Relaxed structures: HfCoSi

The outermost plane of Co on both faces of a (110) film of HfCoSi was replaced by Fe, Ni or Pt. The film has 12 atoms in its cell. They relaxed, at the in-plane lattice that an earlier step gave it.

A (110) film of HfCoSi, about 8 Å thick (on the ordered crystal's own axes), spin-polarized, relaxed in PBE (VASP):
12
Lattice="5.7869 0 0 0 4.092 0 0 0 19.1329" pbc="T T F"
Hf 4.362 0 6.489
Co 2.78 2.046 6.62
Si 1.647 0 6.723
Co 5.726 0 8.424
Si 4.316 2.046 8.467
Hf 1.423 2.046 8.643
Hf 4.317 0 10.489
Si 1.422 0 10.666
Co 2.833 2.046 10.709
Si 4.541 2.046 12.41
Co 5.674 0 12.513
Hf 1.468 2.046 12.644

A (110) film of HfCoSi, about 8 Å thick (on the ordered crystal's own axes), with Fe for the outermost Co, spin-polarized, relaxed in PBE (VASP):
12
Lattice="5.7869 0 0 0 4.092 0 0 0 19.183" pbc="T T F"
Hf 4.363 0 6.525
Fe 2.746 2.046 6.538
Si 1.634 0 6.772
Co 5.74 0 8.457
Si 4.318 2.046 8.468
Hf 1.454 2.046 8.673
Hf 4.348 0 10.51
Si 1.425 0 10.715
Co 2.846 2.046 10.726
Si 4.527 2.046 12.411
Fe 5.639 0 12.645
Hf 1.469 2.046 12.658

A (110) film of HfCoSi, about 8 Å thick (on the ordered crystal's own axes), with Ni for the outermost Co, spin-polarized, relaxed in PBE (VASP):
12
Lattice="5.7869 0 0 0 4.092 0 0 0 19.183" pbc="T T F"
Hf 4.4 0 6.527
Ni 2.838 2.046 6.634
Si 1.623 0 6.756
Co 5.709 0 8.488
Si 4.309 2.046 8.524
Hf 1.376 2.046 8.646
Hf 4.269 0 10.537
Si 1.415 0 10.659
Co 2.816 2.046 10.695
Si 4.516 2.046 12.427
Ni 5.731 0 12.549
Hf 1.506 2.046 12.656

A (110) film of HfCoSi, about 8 Å thick (on the ordered crystal's own axes), with Pt for the outermost Co, relaxed in PBE (VASP):
12
Lattice="5.7869 0 0 0 4.092 0 0 0 19.183" pbc="T T F"
Pt 2.855 2.046 6.446
Si 1.512 0 6.537
Hf 4.603 0 6.457
Co 5.656 0 8.563
Hf 1.326 2.046 8.616
Si 4.302 2.046 8.578
Si 1.408 0 10.605
Hf 4.219 0 10.567
Co 2.763 2.046 10.62
Si 4.406 2.046 12.646
Pt 5.748 0 12.737
Hf 1.71 2.046 12.726
